Relaxed structures: CaO2

A uniaxial stress strained CaO2 along [010]. Positive strain is tensile. The atoms and the rest of the lattice relaxed, so that the only stress is the imposed one.

CaO2 (C2/c), relaxed in WC (GPAW):
{"group": "C2/c", "cell": {"a": 7.03, "b": 3.551, "c": 6.657, "beta": 118.57}, "sites": [["Ca", "4e", 0, 0.1572, 0.75], ["O", "8f", 0.1661, 0.345, 0.5196]]}

CaO2 (C2/c), relaxed in r2SCAN+D4 (our DFT code):
{"group": "C2/c", "cell": {"a": 7.07, "b": 3.548, "c": 6.672, "beta": 118.87}, "sites": [["Ca", "4e", 0, 0.1578, 0.75], ["O", "8f", 0.1662, 0.3434, 0.52]]}

CaO2 (C2/c), relaxed in LDA (CP2K):
{"group": "C2/c", "cell": {"a": 6.936, "b": 3.525, "c": 6.57, "beta": 118.27}, "sites": [["Ca", "4e", 0, 0.1562, 0.25], ["O", "8f", 0.1655, 0.3469, 0.0193]]}

CaO2 (C2/c), +1% uniaxial strain along [010], relaxed in r2SCAN (our DFT code):
{"group": "C2/c", "cell": {"a": 7.07, "b": 3.593, "c": 6.67, "beta": 118.88}, "sites": [["Ca", "4e", 0, 0.1576, 0.75], ["O", "8f", 0.1661, 0.3438, 0.5193]]}

CaO2 (C2/c), +1% uniaxial strain along [010], relaxed in PBEsol (our DFT code):
{"group": "C2/c", "cell": {"a": 7.002, "b": 3.581, "c": 6.628, "beta": 118.66}, "sites": [["Ca", "4e", 0, 0.1568, 0.75], ["O", "8f", 0.1662, 0.3452, 0.5193]]}

CaO2 (C2/c), +1% uniaxial strain along [010], relaxed in WC (GPAW):
{"group": "C2/c", "cell": {"a": 7.014, "b": 3.586, "c": 6.638, "beta": 118.61}, "sites": [["Ca", "4e", 0, 0.1573, 0.75], ["O", "8f", 0.166, 0.3454, 0.5193]]}

CaO2 (C2/c), +1% uniaxial strain along [010], relaxed in r2SCAN+D4 (our DFT code):
{"group": "C2/c", "cell": {"a": 7.054, "b": 3.583, "c": 6.65, "beta": 118.88}, "sites": [["Ca", "4e", 0, 0.1576, 0.75], ["O", "8f", 0.1661, 0.3438, 0.5195]]}

CaO2 (C2/c), +1% uniaxial strain along [010], relaxed in LDA (CP2K):
{"group": "C2/c", "cell": {"a": 6.92, "b": 3.56, "c": 6.551, "beta": 118.31}, "sites": [["Ca", "4e", 0, 0.1563, 0.75], ["O", "8f", 0.1654, 0.3473, 0.5189]]}

CaO2 (C2/c), +2% uniaxial strain along [010], relaxed in r2SCAN (our DFT code):
{"group": "C2/c", "cell": {"a": 7.053, "b": 3.628, "c": 6.649, "beta": 118.89}, "sites": [["Ca", "4e", 0, 0.1575, 0.75], ["O", "8f", 0.166, 0.3442, 0.5189]]}

CaO2 (C2/c), +2% uniaxial strain along [010], relaxed in PBEsol (our DFT code):
{"group": "C2/c", "cell": {"a": 6.985, "b": 3.616, "c": 6.608, "beta": 118.68}, "sites": [["Ca", "4e", 0, 0.1568, 0.75], ["O", "8f", 0.1661, 0.3456, 0.519]]}

CaO2 (C2/c), +2% uniaxial strain along [010], relaxed in WC (GPAW):
{"group": "C2/c", "cell": {"a": 6.997, "b": 3.622, "c": 6.618, "beta": 118.63}, "sites": [["Ca", "4e", 0, 0.1573, 0.75], ["O", "8f", 0.1659, 0.3458, 0.5189]]}

CaO2 (C2/c), +2% uniaxial strain along [010], relaxed in r2SCAN+D4 (our DFT code):
{"group": "C2/c", "cell": {"a": 7.037, "b": 3.618, "c": 6.63, "beta": 118.9}, "sites": [["Ca", "4e", 0, 0.1575, 0.75], ["O", "8f", 0.166, 0.3443, 0.5191]]}

CaO2 (C2/c), +2% uniaxial strain along [010], relaxed in LDA (CP2K):
{"group": "C2/c", "cell": {"a": 6.903, "b": 3.596, "c": 6.532, "beta": 118.36}, "sites": [["Ca", "4e", 0, 0.1565, 0.75], ["O", "8f", 0.1653, 0.3476, 0.5185]]}

CaO2 (C2/c), +3% uniaxial strain along [010], relaxed in r2SCAN (our DFT code):
{"group": "C2/c", "cell": {"a": 7.036, "b": 3.664, "c": 6.628, "beta": 118.9}, "sites": [["Ca", "4e", 0, 0.1575, 0.75], ["O", "8f", 0.166, 0.3447, 0.5186]]}

CaO2 (C2/c), +3% uniaxial strain along [010], relaxed in PBEsol (our DFT code):
{"group": "C2/c", "cell": {"a": 6.966, "b": 3.652, "c": 6.588, "beta": 118.69}, "sites": [["Ca", "4e", 0, 0.157, 0.75], ["O", "8f", 0.1661, 0.346, 0.5188]]}

CaO2 (C2/c), +3% uniaxial strain along [010], relaxed in WC (GPAW):
{"group": "C2/c", "cell": {"a": 6.979, "b": 3.657, "c": 6.598, "beta": 118.65}, "sites": [["Ca", "4e", 0, 0.1575, 0.75], ["O", "8f", 0.1659, 0.3462, 0.5187]]}

CaO2 (C2/c), +3% uniaxial strain along [010], relaxed in r2SCAN+D4 (our DFT code):
{"group": "C2/c", "cell": {"a": 7.02, "b": 3.654, "c": 6.609, "beta": 118.91}, "sites": [["Ca", "4e", 0, 0.1574, 0.75], ["O", "8f", 0.1659, 0.3447, 0.5188]]}

CaO2 (C2/c), +3% uniaxial strain along [010], relaxed in LDA (CP2K):
{"group": "C2/c", "cell": {"a": 6.887, "b": 3.631, "c": 6.514, "beta": 118.4}, "sites": [["Ca", "4e", 0, 0.1567, 0.75], ["O", "8f", 0.1653, 0.3479, 0.5182]]}

CaO2 (C2/c), +3% uniaxial strain along [010], other dimensions held, relaxed in r2SCAN (our DFT code):
{"group": "C2/c", "cell": {"a": 7.086, "b": 3.664, "c": 6.691, "beta": 118.87}, "sites": [["Ca", "4e", 0, 0.1572, 0.75], ["O", "8f", 0.1661, 0.3444, 0.5182]]}

CaO2 (C2/c), +3% uniaxial strain along [010], other dimensions held, relaxed in PBEsol (our DFT code):
{"group": "C2/c", "cell": {"a": 7.018, "b": 3.652, "c": 6.648, "beta": 118.63}, "sites": [["Ca", "4e", 0, 0.1566, 0.75], ["O", "8f", 0.1663, 0.3458, 0.5183]]}

CaO2 (C2/c), +3% uniaxial strain along [010], other dimensions held, relaxed in WC (GPAW):
{"group": "C2/c", "cell": {"a": 7.031, "b": 3.657, "c": 6.658, "beta": 118.58}, "sites": [["Ca", "4e", 0, 0.1572, 0.75], ["O", "8f", 0.1661, 0.346, 0.5182]]}

CaO2 (C2/c), +3% uniaxial strain along [010], other dimensions held, relaxed in r2SCAN+D4 (our DFT code):
{"group": "C2/c", "cell": {"a": 7.07, "b": 3.654, "c": 6.672, "beta": 118.87}, "sites": [["Ca", "4e", 0, 0.1571, 0.75], ["O", "8f", 0.166, 0.3445, 0.5184]]}

CaO2 (C2/c), +3% uniaxial strain along [010], other dimensions held, relaxed in LDA (CP2K):
{"group": "C2/c", "cell": {"a": 6.936, "b": 3.631, "c": 6.57, "beta": 118.25}, "sites": [["Ca", "4e", 0, 0.1564, 0.25], ["O", "8f", 0.1655, 0.3478, 0.0179]]}
